Crystal record: Zn5SnSi (P4/mmm)

This crystal was modelled from Pd5SnSi (P4/mmm) by replacing Pd by Zn.

Method
Structure relaxed by r2SCAN in a DFT program. Relaxed separately: the hybrid HSE06, PBEsol and the machine-learned potential SevenNet-0.

Computing times, on virtual CPUs of a shared AMD EPYC server
Method | k-points | One run
r2SCAN | 9×9×5 | 32 s on 1 CPU
PBEsol | 9×9×5 | 22 s on 1 CPU
r2SCAN+SOC | 9×9×5 | 53 s on 1 CPU
HSE06 | 7×7×4 | 33 s on 4 CPUs
HISS | 7×7×4 | 64 s on 2 CPUs
SevenNet-0 | n/a | under 1 s on 1 CPU
One run is the wall time to compute the 7-atom cell from scratch, at fixed geometry with those k-points, plus any analysis of its bands, orbitals and charges, which differs between methods.

A machine-learned potential finds that this structure, once disturbed, distorts and gains at least 17 meV per atom. HSE06 tends to make a metal's bands too wide and its moments too large, so a GGA is often nearer to measurement. The density of states is a broadened average over interpolated bands, and can be 20% or more from the value at the Fermi level itself.

Structure
The crystal is tetragonal (P4/mmm). Its primitive cell in fractional coordinates:
a, b, c = 4.031, 4.031, 7.48 Å; α, β, γ = 90°, 90°, 90°
Si 0 0 0.5
Zn 0 0 0
Zn 0 0.5 0.2914
Zn 0 0.5 0.7086
Zn 0.5 0 0.2914
Zn 0.5 0 0.7086
Sn 0.5 0.5 0

Properties
Property | r2SCAN | HSE06 | PBEsol | SevenNet-0
Formation energy (eV/atom) | 0.210 | 0.171 | 0.161 | 0.128
Volume per atom (Å³) | 17.37 | 18.02 | 17.11 | 18.39
Density of states at E_F (states/eV per atom) | 0.29 | 0.25 | 0.30 | n/a
Highest phonon at Γ (cm⁻¹) | n/a | n/a | 257 | 214

It has no band gap in r2SCAN, and the states at the Fermi level are mainly Zn s, Zn p and Sn p. It has none in HSE06 or HISS either.

Stability
At 0 K, SevenNet-0 finds it unstable, with imaginary vibration at the zone centre (down to 29i cm⁻¹). In r2SCAN it is unstable against its elements.